Computed properties of Cd3Hg3SeS2Te3 (Cm)

This crystal was modelled from CdHgSeTe (R3m; itself made from CdTe by substitution) by replacing 66.7% of the Se by S in an ordered pattern.

Method
We optimised the atoms and lattice with plane-wave PBEsol in our DFT code, keeping the symmetry. For comparison we relaxed it with the machine-learned potential PET-OMat-S and r2SCAN+D4 (our DFT code).

Computing times, on virtual CPUs of a shared Intel Xeon (Granite Rapids) server
Method | k-points | One run
PBEsol (our DFT code) | 4×4×4 | 2.3 min on 2 CPUs
r2SCAN+D4 (our DFT code) | 4×4×4 | 1.9 min on 4 CPUs
HSE06 (VASP) | 2×2×2 | not given
PET-OMat-S | n/a | under 1 s on 1 CPU
One run is the wall time to compute the 12-atom cell from scratch, at fixed geometry with those k-points, plus any analysis of its bands, orbitals and charges, which differs between methods.

The formation energy's elemental references include the S8 molecule.

Structure
The crystal is monoclinic, Cm (No. 8), with a = 7.620 Å, b = 13.205 Å, c = 7.623 Å, β = 109.4°. Its sites are S 4b (0.041, 0.3339, 0.124); Se 2a (0.042, 0, 0.123); Cd 4b (0.158, 0.3335, 0.473), 2a (0.162, 0, 0.487); Te 4b (0.042, 0.1684, 0.629), 2a (0.545, 0, 0.629); Hg 4b (0.178, 0.1722, 0.020), 2a (0.665, 0, 0.019). Hg has 2 S at 2.61 to 2.62, 1 Se at 2.72 and 1 Te at 2.81 Å.

Properties
Property | PBEsol | PET-OMat-S | r2SCAN+D4
Formation energy (eV/atom) | −0.283 | −0.301 | −0.389
Volume per atom (Å³) | 30.14 | 32.22 | 30.66
Bulk modulus (GPa) | 47 | 38 | n/a

It has no band gap in PBEsol.

Stability
At 0 K, PBEsol finds no imaginary vibration at the zone centre.